Magnetic moments of TeVO4 (P21/c)

The starting structure is Materials Project mp-30525.

Method
VASP relaxed the atoms and the lattice in PBE+U, with PBE PAW potentials (O, V_pv, Te), a 520 eV cutoff, Gaussian smearing of 0.05 eV, U = 3.25 eV on V d and 5×5×2 k-points along the computed cell's own vectors. r2SCAN was run once at that geometry, with no U, from the same starting spins. The spins are collinear and spin–orbit coupling is left out, so no moment has an orbital part. An atom's moment is the part within a sphere round it, so the atoms' moments needn't add up to the cell's. In a test, such moments on V to Ni lay typically 0.2 to 0.4 μB from measured ordered moments. In a test, a search of spin orders like the one below ended with antiparallel spins for three in four known antiferromagnets, and with parallel ones for seven in eight ferromagnets.

Computing times, on virtual CPUs of a shared server
Method | k-points | Work | Runs | Total CPU time
PBE+U (VASP) | 5×5×2 | 1 cell of 24 atoms, relaxed | 4 | 2 h
r2SCAN (VASP) | 5×5×2 | 1 cell of 24 atoms, fixed geometry | 1 | 63 min
A total includes any relaxation, mostly from another method's geometry, and further runs for band edges, spin states, other properties or references, whose cells and meshes can differ.

The PBE+U formation energy is against the pure elements, each relaxed by the same method but with no U on V. It includes the fitted corrections of Wang et al. (2021) that the Materials Project uses: −0.687 eV for each O and −1.700 eV for each V. In a test on known compounds, such values lay typically 0.05 eV per atom from measured enthalpies, and over 0.18 in one case of ten. It doesn't show whether the crystal is stable against other compounds.

Structure
The crystal is monoclinic (P21/c). Its 24-atom cell in extended XYZ format, in Å:
24
Lattice="5.1406 0 -0.0185 0 5.0437 0 -3.5763 0 12.2926" pbc="T T T"
O -0.907 1.973 4.124
O 4.26 4.494 2.003
O 2.471 3.071 8.15
O -2.695 0.549 10.271
O 1.18 0.405 3.657
O 2.172 2.926 2.471
O 0.384 4.639 8.617
O -0.608 2.117 9.803
O -0.139 2.28 6.976
O -0.085 4.802 11.444
O 1.703 2.764 5.298
O 1.649 0.242 0.83
O -2.196 2.772 12.077
O 1.972 0.25 6.344
O 3.76 2.272 0.197
O -0.407 4.794 5.931
V 0.445 1.144 5.313
V 2.907 3.666 0.815
V 1.119 3.9 6.961
V -1.343 1.378 11.459
Te 0.309 0.993 2.043
Te 3.044 3.515 4.085
Te 1.256 4.051 10.231
Te -1.479 1.529 8.19

Spin moments in μB, in the same order of atoms:
PBE+U: −0.01 −0.01 −0.01 −0.01 −0.01 −0.01 −0.01 −0.01 0.00 0.00 0.00 0.00 −0.08 −0.08 −0.08 −0.08 1.06 1.06 1.06 1.06 0.02 0.02 0.02 0.02
r2SCAN: −0.01 −0.01 −0.01 −0.01 −0.01 −0.01 −0.01 −0.01 0.00 0.00 0.00 0.00 −0.11 −0.11 −0.11 −0.11 1.05 1.05 1.05 1.05 0.02 0.02 0.02 0.02

Results
Property | Method and value
Net spin moment of the 24-atom cell | PBE+U gives 4.00 μB, r2SCAN gives 4.00 μB
Formation energy | PBE+U gives −2.005 eV/atom
Volume | PBE+U gives 13.27 Å³ per atom

In PBE+U the state given has parallel spins, and a gap at the computed k-points. Its spins started with sizes of 3 μB on V. The crystal was first relaxed from a start with parallel spins, and two other patterns of signs were then tried at that geometry. The first state is the one given. The nearest other had antiparallel spins that cancel, and lay 3 meV per atom of V above it. So small a difference leaves the true order open. The relaxation kept the symmetry of the atoms and their starting spins. Any distortions of under 0.02 Å were then averaged out.

Experiment
The measured magnetic order is antiferromagnetic (quoted by Weickert et al., 2016; one of 2 reports).